Monoclinic CuAgB2O4 from first principles

This crystal was built from AgBO2 (C2/c) by replacing 50% of the Ag by Cu in an ordered pattern.

How was it computed?
HSE06+D3: hybrid DFT (VASP), gave the structure
r2SCAN+D3(BJ): meta-GGA DFT (our DFT code), relaxed for itself

Computing times, on virtual CPUs of a shared AMD EPYC server
Method | k-points | One run
HSE06+D3 (VASP) | 3×3×4 | not given
r2SCAN+D3(BJ) (our DFT code) | 5×5×7 | 66 s on 1 CPU
r2SCAN+rVV10 (our DFT code) | 5×5×7 | 37 s on 1 CPU
RS-DDH (VASP) | 3×3×4 | not given
RPA@r2SCAN (VASP) | n/a | not given
HSE06+BSE (VASP) | 6×6×8 | not given
One run is the wall time to compute the 8-atom cell from scratch, at fixed geometry with those k-points, plus any analysis of its bands, orbitals and charges, which differs between methods. One run of RS-DDH (VASP) leaves out the run for its permittivity. Semilocal runs correct the energies, forces and stresses of HSE06+D3 (VASP) for a coarse k-mesh, and a single run's time leaves them out. The time of a method with +BSE in its name includes its semilocal bands and screening, but not the run whose gap it borrows. The RPA's time for a cell covers about twenty starts of its program, on the primitive cell and several k-meshes, which count as one run.

HSE06+D3 (VASP): In tests on layered crystals, this functional mostly had a layer's own lattice within 1%, but put the layers 2 to 3% too far apart. The HSE06+D3 k-mesh is coarse, which can put its gap about 0.05 eV off.

Where are the atoms?
The crystal is monoclinic (C2). Its primitive cell in JSON:
{"lattice_angstrom": [[2.9512, -4.2293, -0.0544], [2.9512, 4.2293, -0.0544], [-1.3645, 0.0, 3.8018]], "species": ["B", "B", "O", "O", "O", "O", "Cu", "Ag"], "fractional": [[0.4948, 0.5052, 0.25], [0.4975, 0.5025, 0.75], [0.7134, 0.5412, 0.5652], [0.2593, 0.4467, 0.4245], [0.4588, 0.2866, 0.9348], [0.5533, 0.7407, 0.0755], [0.8905, 0.1095, 0.25], [0.1323, 0.8677, 0.75]]}

What does the calculation predict?
Property | Method and value
Band gap (eV) | HSE06+D3 gives 3.47, r2SCAN+D3(BJ) gives 1.97
Formation energy (eV/atom) | r2SCAN+D3(BJ) gives −1.588
Volume per atom (Å³) | HSE06+D3 gives 11.78, r2SCAN+D3(BJ) gives 11.20
Harmonic-mean electron mass (m_e) | r2SCAN+D3(BJ) gives 0.855

The hybrid RS-DDH in the program VASP disagrees on the band gap, giving 4.50 eV. Excitons were added by the Bethe-Salpeter equation (HSE06+BSE, in VASP), on r2SCAN bands moved rigidly to the gap of HSE06+D3. In tests, such excitons' binding energies lay 10 to 90% above those of published calculations. The ions are held still. In a polar crystal their screening weakens the real binding, at times severalfold if it is well under 1 eV. HSE06's gap is often 1 to 3 eV too narrow in a wide-gap crystal, and about 1 eV in a thin film, which puts the excitons too low by as much, and an index up to 15% too high. In HSE06+BSE, the lowest direct exciton's binding energy is 1.05 eV and the lowest bright exciton's energy is 2.50 eV. The binding energy counts from the smallest direct gap, and that exciton is dark or weak. The cohesive energies that follow leave out zero-point motion and spin-orbit coupling. Auxiliary-field quantum Monte Carlo (AFQMC, in our DFT code with VASP) gives a cohesive energy of 5.33 ± 0.09 eV/atom at the HSE06+D3 geometry, while PBEsol gives 5.74, r2SCAN gives 5.37, Hartree-Fock gives 3.55 and the RPA on Hartree-Fock's orbitals gives 4.95.

What is known of its stability?
At 0 K, HSE06+D3 finds no imaginary vibration at the zone centre. Its HSE06+D3 energy of mixing from AgBO2 and CuBO2 in the C2/c structure is +16 meV/atom. The RPA's numerical error is about 5 meV per atom in a crystal with a clear gap and 15 in one without, or at times three times that, so it doesn't resolve smaller differences. In RPA@r2SCAN (VASP), at the HSE06+D3 geometry, this crystal's formation energy from the elements is −1.651 eV/atom, and its energy of mixing from AgBO2 and CuBO2 in the C2/c structure is 24.9 meV/atom.